Relaxed structures: Co2Ni7

The outermost plane of Ni on both faces of a (11-20) film of Co2Ni7 was replaced by Al, Fe or Cu. The film has 36 atoms in its cell. They relaxed, at the in-plane lattice that an earlier step gave it.

A (11-20) film of Co2Ni7, about 8 Å thick ({211} on the underlying cubic axes), spin-polarized, relaxed in PBEsol:
36
Lattice="6.0006 0 0 0 7.3471 0 0 0 20.7848" pbc="T T F"
Ni 1.949 0 6.629
Ni 1.927 2.452 6.619
Ni 1.927 4.895 6.619
Ni 5.979 3.674 7.234
Co 0.012 1.23 7.29
Co 0.012 6.117 7.29
Ni 4.018 0 7.86
Ni 4.002 2.437 7.866
Ni 4.002 4.91 7.866
Ni 2.012 1.23 8.654
Ni 1.995 3.674 8.661
Ni 2.012 6.118 8.654
Ni 5.987 0 9.343
Co 5.985 2.444 9.333
Co 5.985 4.903 9.333
Ni 4.007 1.232 10.021
Ni 4.009 3.674 10.005
Ni 4.007 6.115 10.021
Ni 1.992 0 10.78
Ni 1.993 2.442 10.764
Ni 1.993 4.905 10.764
Ni 0.014 3.674 11.442
Co 0.016 1.229 11.452
Co 0.016 6.118 11.452
Ni 4.006 0 12.124
Ni 3.989 2.444 12.131
Ni 3.989 4.903 12.131
Ni 1.998 1.236 12.919
Ni 1.983 3.674 12.925
Ni 1.998 6.111 12.919
Co 5.988 2.444 13.495
Co 5.988 4.903 13.495
Ni 0.022 0 13.55
Ni 4.073 1.222 14.165
Ni 4.052 3.674 14.156
Ni 4.073 6.125 14.165

A (11-20) film of Co2Ni7, about 8 Å thick ({211} on the underlying cubic axes), spin-polarized, relaxed in r2SCAN:
36
Lattice="6.0006 0 0 0 7.3471 0 0 0 20.7848" pbc="T T F"
Ni 1.972 0 6.571
Ni 1.95 2.448 6.57
Ni 1.95 4.899 6.57
Ni 0.009 3.674 7.193
Co 0.022 1.24 7.261
Co 0.022 6.107 7.261
Ni 4.026 0 7.847
Ni 4.009 2.444 7.848
Ni 4.009 4.903 7.848
Ni 2.019 1.229 8.62
Ni 2.001 3.674 8.64
Ni 2.019 6.118 8.62
Ni 5.982 0 9.331
Co 5.977 2.443 9.33
Co 5.977 4.905 9.33
Ni 4.006 1.235 10.031
Ni 4.003 3.674 10.009
Ni 4.006 6.112 10.031
Ni 1.998 0 10.776
Ni 1.995 2.439 10.754
Ni 1.995 4.908 10.754
Co 0.024 1.231 11.455
Ni 0.019 3.674 11.454
Co 0.024 6.116 11.455
Ni 3.999 0 12.145
Ni 3.982 2.445 12.165
Ni 3.982 4.902 12.165
Ni 1.991 1.23 12.937
Ni 1.974 3.674 12.937
Ni 1.991 6.118 12.937
Co 5.979 2.434 13.524
Co 5.979 4.913 13.524
Ni 5.991 0 13.591
Ni 4.051 1.226 14.215
Ni 4.029 3.674 14.214
Ni 4.051 6.121 14.215

A (11-20) film of Co2Ni7, about 8 Å thick ({211} on the underlying cubic axes), with Al for the outermost Ni, spin-polarized, relaxed in PBEsol:
36
Lattice="6.0006 0 0 0 7.3471 0 0 0 20.5475" pbc="T T F"
Al 1.96 0 6.42
Al 1.955 2.449 6.419
Al 1.955 4.898 6.419
Ni 5.981 3.674 7.105
Co 5.948 1.221 7.156
Co 5.948 6.126 7.156
Ni 3.996 0 7.71
Ni 3.996 2.447 7.729
Ni 3.996 4.9 7.729
Ni 1.999 1.229 8.553
Ni 2.005 3.674 8.564
Ni 1.999 6.118 8.553
Ni 0.016 0 9.212
Co 0.006 2.444 9.204
Co 0.006 4.903 9.204
Ni 4.01 1.232 9.868
Ni 4.006 3.674 9.864
Ni 4.01 6.115 9.868
Ni 1.995 0 10.683
Ni 1.991 2.441 10.679
Ni 1.991 4.906 10.679
Co 5.995 1.229 11.343
Ni 5.984 3.674 11.336
Co 5.995 6.118 11.343
Ni 3.996 0 11.983
Ni 4.001 2.444 11.995
Ni 4.001 4.903 11.995
Ni 2.005 1.226 12.819
Ni 2.005 3.674 12.838
Ni 2.005 6.121 12.819
Ni 0.019 0 13.443
Co 0.052 2.453 13.391
Co 0.052 4.894 13.391
Al 4.046 1.224 14.128
Al 4.041 3.674 14.128
Al 4.046 6.123 14.128

A (11-20) film of Co2Ni7, about 8 Å thick ({211} on the underlying cubic axes), with Al for the outermost Ni, spin-polarized, relaxed in r2SCAN:
36
Lattice="6.0006 0 0 0 7.3471 0 0 0 20.5475" pbc="T T F"
Al 2.022 0 6.367
Al 1.954 2.454 6.364
Al 1.954 4.893 6.364
Co 5.945 1.219 7.122
Ni 5.974 3.674 7.088
Co 5.945 6.128 7.122
Ni 4 0 7.71
Ni 3.976 2.443 7.717
Ni 3.976 4.904 7.717
Ni 1.988 1.226 8.535
Ni 1.988 6.121 8.535
Ni 1.991 3.674 8.556
Ni 0.007 0 9.217
Co 5.99 2.438 9.186
Co 5.99 4.909 9.186
Ni 3.998 1.234 9.872
Ni 4.001 3.674 9.858
Ni 3.998 6.113 9.872
Ni 2 0 10.69
Ni 2.003 2.439 10.675
Ni 2.003 4.908 10.675
Ni 5.993 3.674 11.33
Co 0.011 1.235 11.361
Co 0.011 6.112 11.361
Ni 4.01 0 11.992
Ni 4.013 2.448 12.013
Ni 4.013 4.899 12.013
Ni 2.024 1.231 12.83
Ni 2 3.674 12.838
Ni 2.024 6.116 12.83
Co 0.056 2.455 13.426
Co 0.056 4.892 13.426
Ni 0.026 0 13.46
Al 4.047 1.22 14.184
Al 3.978 3.674 14.18
Al 4.047 6.127 14.184

A (11-20) film of Co2Ni7, about 8 Å thick ({211} on the underlying cubic axes), with Fe for the outermost Ni, spin-polarized, relaxed in PBEsol:
36
Lattice="6.0006 0 0 0 7.3471 0 0 0 20.5475" pbc="T T F"
Fe 1.983 0 6.483
Fe 1.955 2.433 6.473
Fe 1.955 4.914 6.473
Ni 5.976 3.674 7.128
Co 5.973 1.231 7.159
Co 5.973 6.116 7.159
Ni 3.997 0 7.711
Ni 3.985 2.442 7.708
Ni 3.985 4.905 7.708
Ni 2.007 1.229 8.539
Ni 1.998 3.674 8.525
Ni 2.007 6.118 8.539
Ni 0.018 0 9.22
Co 0.015 2.444 9.223
Co 0.015 4.903 9.223
Ni 4.012 1.23 9.872
Ni 4.01 3.674 9.851
Ni 4.012 6.117 9.872
Ni 1.991 0 10.697
Ni 1.988 2.444 10.676
Ni 1.988 4.903 10.676
Co 5.985 1.23 11.325
Ni 5.983 3.674 11.328
Co 5.985 6.117 11.325
Ni 4.002 0 12.022
Ni 3.993 2.444 12.008
Ni 3.993 4.903 12.008
Ni 2.015 1.231 12.839
Ni 2.003 3.674 12.836
Ni 2.015 6.116 12.839
Ni 0.025 0 13.42
Co 0.028 2.442 13.389
Co 0.028 4.905 13.389
Fe 4.046 1.241 14.075
Fe 4.018 3.674 14.064
Fe 4.046 6.106 14.075

A (11-20) film of Co2Ni7, about 8 Å thick ({211} on the underlying cubic axes), with Fe for the outermost Ni, spin-polarized, relaxed in r2SCAN:
36
Lattice="6.0006 0 0 0 7.3471 0 0 0 20.5475" pbc="T T F"
Fe 2.06 0 6.438
Fe 1.959 2.398 6.422
Fe 1.959 4.949 6.422
Co 5.969 1.234 7.107
Ni 5.973 3.674 7.078
Co 5.969 6.113 7.107
Ni 4.014 0 7.73
Ni 3.985 2.442 7.711
Ni 3.985 4.905 7.711
Ni 2.014 1.231 8.524
Ni 1.995 3.674 8.508
Ni 2.014 6.116 8.524
Ni 0.026 0 9.208
Co 0.02 2.439 9.207
Co 0.02 4.908 9.207
Ni 4.008 3.674 9.847
Ni 4.012 1.232 9.88
Ni 4.012 6.116 9.88
Ni 1.993 0 10.7
Ni 1.988 2.442 10.668
Ni 1.988 4.905 10.668
Co 5.98 1.234 11.34
Ni 5.975 3.674 11.34
Co 5.98 6.113 11.34
Ni 4.006 0 12.039
Ni 3.986 2.443 12.023
Ni 3.986 4.904 12.023
Ni 2.016 1.231 12.836
Ni 1.987 3.674 12.818
Ni 2.016 6.116 12.836
Co 0.032 2.439 13.441
Co 0.032 4.908 13.441
Ni 0.027 0 13.47
Fe 4.042 1.275 14.126
Fe 3.941 3.674 14.109
Fe 4.042 6.072 14.126

A (11-20) film of Co2Ni7, about 8 Å thick ({211} on the underlying cubic axes), with Cu for the outermost Ni, spin-polarized, relaxed in PBEsol:
36
Lattice="6.0006 0 0 0 7.3471 0 0 0 20.5475" pbc="T T F"
Cu 1.994 0 6.424
Cu 1.968 2.453 6.422
Cu 1.968 4.894 6.422
Ni 5.961 3.674 7.118
Co 5.98 1.22 7.177
Co 5.98 6.127 7.177
Ni 4.026 0 7.779
Ni 4.015 2.439 7.773
Ni 4.015 4.908 7.773
Ni 2.007 1.228 8.519
Ni 1.99 3.674 8.536
Ni 2.007 6.119 8.519
Ni 5.997 0 9.232
Co 5.987 2.444 9.203
Co 5.987 4.903 9.203
Ni 4.007 1.234 9.914
Ni 4.003 3.674 9.9
Ni 4.007 6.113 9.914
Ni 1.997 0 10.648
Ni 1.993 2.439 10.633
Ni 1.993 4.908 10.633
Co 0.013 1.229 11.344
Ni 0.003 3.674 11.316
Co 0.013 6.118 11.344
Ni 4.01 0 12.011
Ni 3.994 2.446 12.029
Ni 3.994 4.901 12.029
Ni 1.986 1.235 12.774
Ni 1.974 3.674 12.768
Ni 1.986 6.112 12.774
Ni 0.04 0 13.43
Co 0.021 2.454 13.371
Co 0.021 4.893 13.371
Cu 4.033 1.22 14.125
Cu 4.006 3.674 14.123
Cu 4.033 6.127 14.125

A (11-20) film of Co2Ni7, about 8 Å thick ({211} on the underlying cubic axes), with Cu for the outermost Ni, spin-polarized, relaxed in r2SCAN:
36
Lattice="6.0006 0 0 0 7.3471 0 0 0 20.5475" pbc="T T F"
Cu 2.067 0 6.373
Cu 1.995 2.458 6.377
Cu 1.995 4.889 6.377
Co 0.023 1.213 7.138
Ni 5.954 3.674 7.071
Co 0.023 6.134 7.138
Ni 4.045 0 7.796
Ni 4.014 2.436 7.762
Ni 4.014 4.911 7.762
Ni 2.019 1.225 8.498
Ni 1.992 3.674 8.511
Ni 2.019 6.122 8.498
Ni 5.998 0 9.237
Co 5.98 2.451 9.182
Co 5.98 4.896 9.182
Ni 4.008 1.241 9.926
Ni 3.997 3.674 9.901
Ni 4.008 6.106 9.926
Ni 2.004 0 10.647
Ni 1.993 2.432 10.621
Ni 1.993 4.915 10.621
Ni 0.003 3.674 11.31
Co 0.021 1.222 11.366
Co 0.021 6.125 11.366
Ni 4.008 0 12.036
Ni 3.982 2.449 12.049
Ni 3.982 4.899 12.049
Ni 1.986 1.237 12.786
Ni 1.956 3.674 12.751
Ni 1.986 6.11 12.786
Co 5.978 2.461 13.409
Co 5.978 4.886 13.409
Ni 0.046 0 13.477
Cu 4.005 1.215 14.17
Cu 3.934 3.674 14.175
Cu 4.005 6.132 14.17
